Relaxed structures: GaAl2PSb2

Films of GaAl2PSb2 with (100) faces were cut to different thicknesses. Each has the bulk's composition, and bare surfaces. Indices refer to the conventional cell of the ordered crystal (Imm2). The in-plane lattice was held at the bulk's, and all atoms relaxed.

The (100) surface of GaAl2PSb2 (Imm2), 4.2 Å film, relaxed in HSE06:
12
Lattice="12.5692 0 0 0 5.9211 0 0 0 15.0918" pbc="T T F"
Sb 4.126 1.722 6.091
Sb 8.444 1.722 6.091
P 0 1.713 6.596
Ga 6.285 2.828 7.13
Al 1.987 2.669 7.351
Al 10.583 2.669 7.351
Al 4.298 5.629 7.741
Al 8.271 5.629 7.741
Ga 0 5.789 7.962
P 6.285 4.673 8.496
Sb 2.159 4.683 9
Sb 10.41 4.683 9

The (100) surface of GaAl2PSb2 (Imm2), 4.2 Å film, relaxed in PBEsol:
12
Lattice="12.5388 0 0 0 5.9011 0 0 0 15.0918" pbc="T T F"
Sb 4.127 1.731 6.091
Sb 8.412 1.731 6.091
P 0 1.709 6.561
Ga 6.269 2.817 7.165
Al 1.981 2.646 7.367
Al 10.558 2.646 7.367
Al 4.288 5.596 7.725
Al 8.251 5.596 7.725
Ga 0 5.767 7.927
P 6.269 4.659 8.531
Sb 2.143 4.681 9
Sb 10.396 4.681 9

The (100) surface of GaAl2PSb2 (Imm2), 4.2 Å film, relaxed in r2SCAN:
12
Lattice="12.579 0 0 0 5.9206 0 0 0 15.0918" pbc="T T F"
Sb 4.131 1.724 6.092
Sb 8.448 1.724 6.092
P 0 1.709 6.611
Ga 6.289 2.826 7.125
Al 1.989 2.669 7.352
Al 10.59 2.669 7.352
Al 4.3 5.629 7.74
Al 8.279 5.629 7.74
Ga 0 5.786 7.967
P 6.289 4.669 8.481
Sb 2.159 4.685 9
Sb 10.42 4.685 9

The (100) surface of GaAl2PSb2 (Imm2), 6.3 Å film, relaxed in HSE06:
18
Lattice="12.5692 0 0 0 5.9211 0 0 0 17.1836" pbc="T T F"
Sb 4.214 1.46 6.193
Sb 8.355 1.46 6.193
P 0 1.48 6.424
Al 1.95 2.638 6.902
Al 10.619 2.638 6.902
Ga 6.285 2.906 6.953
Al 4.352 0.184 8.592
Al 8.217 0.184 8.592
Ga 0 0.433 8.592
Sb 2.079 4.675 8.592
P 6.285 4.651 8.592
Sb 10.49 4.675 8.592
Ga 6.285 2.906 10.23
Al 1.95 2.638 10.281
Al 10.619 2.638 10.281
P 0 1.48 10.759
Sb 4.214 1.46 10.991
Sb 8.355 1.46 10.991

The (100) surface of GaAl2PSb2 (Imm2), 6.3 Å film, relaxed in PBEsol:
18
Lattice="12.5388 0 0 0 5.9011 0 0 0 17.1836" pbc="T T F"
Sb 4.209 1.447 6.189
Sb 8.33 1.447 6.189
P 0 1.462 6.41
Al 1.946 2.62 6.931
Al 10.593 2.62 6.931
Ga 6.269 2.882 6.972
Al 4.356 0.202 8.592
Al 8.183 0.202 8.592
Ga 0 0.476 8.592
P 6.269 4.63 8.592
Sb 2.069 4.684 8.592
Sb 10.47 4.684 8.592
Ga 6.269 2.882 10.212
Al 1.946 2.62 10.252
Al 10.593 2.62 10.252
P 0 1.462 10.773
Sb 4.209 1.447 10.995
Sb 8.33 1.447 10.995

The (100) surface of GaAl2PSb2 (Imm2), 6.3 Å film, relaxed in r2SCAN:
18
Lattice="12.579 0 0 0 5.9206 0 0 0 17.1836" pbc="T T F"
Sb 4.221 1.465 6.19
Sb 8.358 1.465 6.19
P 0 1.476 6.428
Al 1.951 2.638 6.895
Al 10.628 2.638 6.895
Ga 6.289 2.907 6.954
Al 4.357 0.183 8.592
Al 8.222 0.183 8.592
Ga 0 0.431 8.592
P 6.289 4.647 8.592
Sb 2.08 4.672 8.592
Sb 10.499 4.672 8.592
Ga 6.289 2.907 10.23
Al 1.951 2.638 10.288
Al 10.628 2.638 10.288
P 0 1.476 10.755
Sb 4.221 1.465 10.994
Sb 8.358 1.465 10.994

The (100) surface of GaAl2PSb2 (Imm2), 8.4 Å film, relaxed in HSE06:
24
Lattice="12.5692 0 0 0 5.9211 0 0 0 19.2754" pbc="T T F"
Sb 4.203 1.482 6.132
Sb 8.366 1.482 6.132
P 0 1.434 6.477
Al 1.946 2.575 7.006
Al 10.623 2.575 7.006
Ga 6.285 2.824 7.058
Al 4.339 0.072 8.411
Al 8.23 0.072 8.411
Ga 0 0.338 8.582
P 6.285 4.601 8.627
Sb 2.073 4.595 8.668
Sb 10.496 4.595 8.668
P 0 1.641 10.649
Sb 4.211 1.634 10.607
Sb 8.358 1.634 10.607
Ga 6.285 3.299 10.693
Al 1.946 3.033 10.865
Al 10.624 3.033 10.865
Ga 0 5.784 12.218
Al 4.338 5.536 12.27
Al 8.231 5.536 12.27
P 6.285 4.394 12.798
Sb 2.081 4.442 13.144
Sb 10.488 4.442 13.144

The (100) surface of GaAl2PSb2 (Imm2), 8.4 Å film, relaxed in PBEsol:
24
Lattice="12.5388 0 0 0 5.9011 0 0 0 19.2754" pbc="T T F"
Sb 4.204 1.477 6.132
Sb 8.335 1.477 6.132
P 0 1.412 6.462
Al 1.943 2.549 7.034
Al 10.596 2.549 7.034
Ga 6.269 2.803 7.094
Al 4.336 0.083 8.415
Al 8.203 0.083 8.415
Ga 0 0.351 8.574
P 6.269 4.586 8.645
Sb 2.066 4.593 8.67
Sb 10.472 4.593 8.67
P 0 1.635 10.63
Sb 4.203 1.642 10.605
Sb 8.336 1.642 10.605
Ga 6.269 3.301 10.701
Al 1.933 3.033 10.861
Al 10.606 3.033 10.861
Al 4.327 5.5 12.241
Al 8.212 5.5 12.241
Ga 0 5.754 12.181
P 6.269 4.362 12.814
Sb 2.066 4.427 13.143
Sb 10.473 4.427 13.143

The (100) surface of GaAl2PSb2 (Imm2), 8.4 Å film, relaxed in r2SCAN:
24
Lattice="12.579 0 0 0 5.9206 0 0 0 19.2754" pbc="T T F"
Sb 4.211 1.485 6.133
Sb 8.368 1.485 6.133
P 0 1.43 6.482
Al 1.946 2.577 6.992
Al 10.633 2.577 6.992
Ga 6.289 2.827 7.053
Al 4.345 0.071 8.416
Al 8.234 0.071 8.416
Ga 0 0.336 8.583
P 6.289 4.597 8.625
Sb 2.073 4.595 8.658
Sb 10.506 4.595 8.658
Sb 4.217 1.634 10.618
Sb 8.362 1.634 10.618
P 0 1.636 10.651
Ga 6.289 3.297 10.692
Al 1.945 3.031 10.86
Al 10.634 3.031 10.86
Ga 0 5.787 12.222
Al 4.343 5.537 12.284
Al 8.236 5.537 12.284
P 6.289 4.39 12.793
Sb 2.079 4.445 13.142
Sb 10.5 4.445 13.142

The (100) surface of GaAl2PSb2 (Imm2), 10.5 Å film, relaxed in HSE06:
30
Lattice="12.5692 0 0 0 5.9211 0 0 0 21.3672" pbc="T T F"
Sb 4.221 1.441 6.162
Sb 8.348 1.441 6.162
P 0 1.39 6.512
Al 1.951 2.542 6.976
Al 10.618 2.542 6.976
Ga 6.285 2.802 7.072
Al 4.363 0.063 8.465
Al 8.206 0.063 8.465
Ga 0 0.304 8.633
Sb 2.088 4.594 8.581
P 6.285 4.572 8.649
Sb 10.481 4.594 8.581
P 0 1.596 10.684
Sb 4.238 1.56 10.684
Sb 8.331 1.56 10.684
Al 1.961 2.961 10.684
Al 10.608 2.961 10.684
Ga 6.285 3.276 10.684
Ga 0 0.304 12.735
P 6.285 4.572 12.719
Sb 2.088 4.594 12.787
Sb 10.481 4.594 12.787
Al 4.363 0.063 12.903
Al 8.206 0.063 12.903
Ga 6.285 2.802 14.295
Al 1.951 2.542 14.391
Al 10.618 2.542 14.391
P 0 1.39 14.856
Sb 4.221 1.441 15.205
Sb 8.348 1.441 15.205

The (100) surface of GaAl2PSb2 (Imm2), 10.5 Å film, relaxed in PBEsol:
30
Lattice="12.5388 0 0 0 5.9011 0 0 0 21.3672" pbc="T T F"
Sb 4.217 1.435 6.163
Sb 8.322 1.435 6.163
P 0 1.361 6.517
Al 1.947 2.515 7.017
Al 10.592 2.515 7.017
Ga 6.269 2.777 7.102
Al 4.364 0.073 8.467
Al 8.175 0.073 8.467
Ga 0 0.318 8.647
Sb 2.083 4.596 8.585
Sb 10.455 4.596 8.585
P 6.269 4.552 8.658
P 0 1.598 10.684
Sb 4.236 1.56 10.684
Sb 8.303 1.56 10.684
Al 1.961 2.957 10.684
Al 10.578 2.957 10.684
Ga 6.269 3.27 10.684
Ga 0 0.318 12.72
P 6.269 4.552 12.71
Sb 2.083 4.596 12.782
Sb 10.455 4.596 12.782
Al 4.364 0.073 12.901
Al 8.175 0.073 12.901
Ga 6.269 2.777 14.265
Al 1.947 2.515 14.35
Al 10.592 2.515 14.35
P 0 1.361 14.85
Sb 4.217 1.435 15.204
Sb 8.322 1.435 15.204

The (100) surface of GaAl2PSb2 (Imm2), 10.5 Å film, relaxed in r2SCAN:
30
Lattice="12.579 0 0 0 5.9206 0 0 0 21.3672" pbc="T T F"
Sb 4.227 1.445 6.159
Sb 8.352 1.445 6.159
P 0 1.387 6.518
Al 1.951 2.543 6.967
Al 10.628 2.543 6.967
Ga 6.289 2.803 7.068
Al 4.369 0.061 8.464
Al 8.21 0.061 8.464
Ga 0 0.303 8.635
Sb 2.088 4.594 8.576
P 6.289 4.568 8.647
Sb 10.491 4.594 8.576
P 0 1.594 10.684
Sb 4.244 1.562 10.684
Sb 8.335 1.562 10.684
Al 1.962 2.959 10.684
Al 10.617 2.959 10.684
Ga 6.289 3.274 10.684
Ga 0 0.303 12.733
P 6.289 4.568 12.72
Sb 2.088 4.594 12.791
Sb 10.491 4.594 12.791
Al 4.369 0.061 12.903
Al 8.21 0.061 12.903
Ga 6.289 2.803 14.299
Al 1.951 2.543 14.401
Al 10.628 2.543 14.401
P 0 1.387 14.85
Sb 4.227 1.445 15.208
Sb 8.352 1.445 15.208
